Relaxed structures: Al5P4As

In Al5P4As, every P atom was replaced by N or Sb. Each began in the structure of Al5P4As, and the atoms and the lattice relaxed within its symmetry.

Al5N4As (I-4), relaxed in PBE (VASP):
{"group": "I-4", "cell": {"a": 7.287, "c": 4.71}, "sites": [["Al", "2a", 0, 0, 0], ["Al", "8g", 0.1196, 0.7289, 0.5476], ["As", "2c", 0, 0.5, 0.25], ["N", "8g", 0.0955, 0.189, 0.7474]]}

Al5N4As (I-4), relaxed in r2SCAN (our DFT code):
{"group": "I-4", "cell": {"a": 7.241, "c": 4.67}, "sites": [["Al", "2a", 0, 0, 0], ["Al", "8g", 0.119, 0.7283, 0.5465], ["As", "2c", 0, 0.5, 0.25], ["N", "8g", 0.0955, 0.1893, 0.7474]]}

Al5Sb4As (I-4), relaxed in PBEsol (our DFT code):
{"group": "I-4", "cell": {"a": 9.576, "c": 6.059}, "sites": [["Al", "2a", 0, 0, 0], ["Al", "8g", 0.0948, 0.6906, 0.4836], ["As", "2c", 0, 0.5, 0.25], ["Sb", "8g", 0.1005, 0.2041, 0.7495]]}
